Relaxed structures: Hf6C5

Biaxial strain was applied to Hf6C5 in the (001) plane. Positive strain is tensile. The atoms and the rest of the lattice relaxed, so that the only stress is the imposed one.

Hf6C5 (C2/m), +0.8% biaxial strain in the (001) plane, relaxed in PBEsol (GPAW):
{"group": "C2/m", "cell": {"a": 5.704, "b": 9.86, "c": 5.647, "beta": 109.74}, "sites": [["C", "2d", 0, 0.5, 0.5], ["C", "4g", 0, 0.3333, 0], ["C", "4h", 0, 0.1675, 0.5], ["Hf", "4i", 0.2396, 0.5, 0.2611], ["Hf", "8j", 0.241, 0.3265, 0.7464]]}

Hf6C5 (C2/m), +1.6% biaxial strain in the (001) plane, relaxed in PBEsol (GPAW):
{"group": "C2/m", "cell": {"a": 5.75, "b": 9.939, "c": 5.631, "beta": 109.97}, "sites": [["C", "2d", 0, 0.5, 0.5], ["C", "4g", 0, 0.3332, 0], ["C", "4h", 0, 0.1672, 0.5], ["Hf", "4i", 0.2388, 0.5, 0.2616], ["Hf", "8j", 0.2404, 0.326, 0.7465]]}

Hf6C5 (C2/m), +2.4% biaxial strain in the (001) plane, relaxed in PBEsol (GPAW):
{"group": "C2/m", "cell": {"a": 5.795, "b": 10.017, "c": 5.616, "beta": 110.19}, "sites": [["C", "2d", 0, 0.5, 0.5], ["C", "4g", 0, 0.3331, 0], ["C", "4h", 0, 0.167, 0.5], ["Hf", "4i", 0.2379, 0.5, 0.2621], ["Hf", "8j", 0.2398, 0.3254, 0.7466]]}

Hf6C5 (C2/m), +2.4% biaxial strain in the (001) plane, other dimensions held, relaxed in PBEsol (GPAW):
{"group": "C2/m", "cell": {"a": 5.795, "b": 10.017, "c": 5.678, "beta": 109.94}, "sites": [["C", "2d", 0, 0.5, 0.5], ["C", "4g", 0, 0.3331, 0], ["C", "4h", 0, 0.1671, 0.5], ["Hf", "4i", 0.2376, 0.5, 0.2626], ["Hf", "8j", 0.2393, 0.3251, 0.746]]}
